Orthorhombic Sc3B5N8 from first principles

Sc3B5N8 was built from Al3B5N8 (Pmm2; itself made from BN by substitution) by replacing Al by Sc.

rev-vdW-DF2: plane-wave DFT (VASP), gave the structure

Computing times, on virtual CPUs of a shared server
Method | k-points | One run
rev-vdW-DF2 (VASP) | 6×5×6 | 2.6 min on 4 CPUs
One run is the wall time to compute the 16-atom cell from scratch, at fixed geometry with those k-points, plus any analysis of its bands, orbitals and charges, which differs between methods.

An atom moved by 1.4 Å as the cell relaxed, so its bonds may not be those that it was built with. The cell's proportions changed by 49% as it relaxed. A machine-learned potential finds that this structure, once disturbed, distorts and gains at least 307 meV per atom.

Band gap (eV): rev-vdW-DF2 gives 0.32
Formation energy (eV/atom): rev-vdW-DF2 gives −0.852
Volume per atom (Å³): rev-vdW-DF2 gives 9.92

In rev-vdW-DF2 the gap is indirect; the valence edge is mainly N p; the conduction edge is mainly Sc d.

data_Sc3B5N8
_symmetry_space_group_name_H-M 'Pmm2'
_symmetry_Int_Tables_number 25
_cell_length_a 5.152
_cell_length_b 5.422
_cell_length_c 5.68
_cell_angle_alpha 90
_cell_angle_beta 90
_cell_angle_gamma 90
loop_
_atom_site_label
_atom_site_fract_x
_atom_site_fract_y
_atom_site_fract_z
B1 0.5 0.2581 0.8526
B2 0 0.5 0.6458
B3 0.5 0.5 0.2193
B4 0 0 0.6572
N1 0.5 0.5 0.7395
N2 0 0.5 0.3823
N3 0.5 0.2633 0.1363
N4 0 0.2514 0.7687
N5 0.5 0 0.7631
N6 0 0 0.3915
Sc1 0 0.2509 0.1371
Sc2 0.5 0 0.4117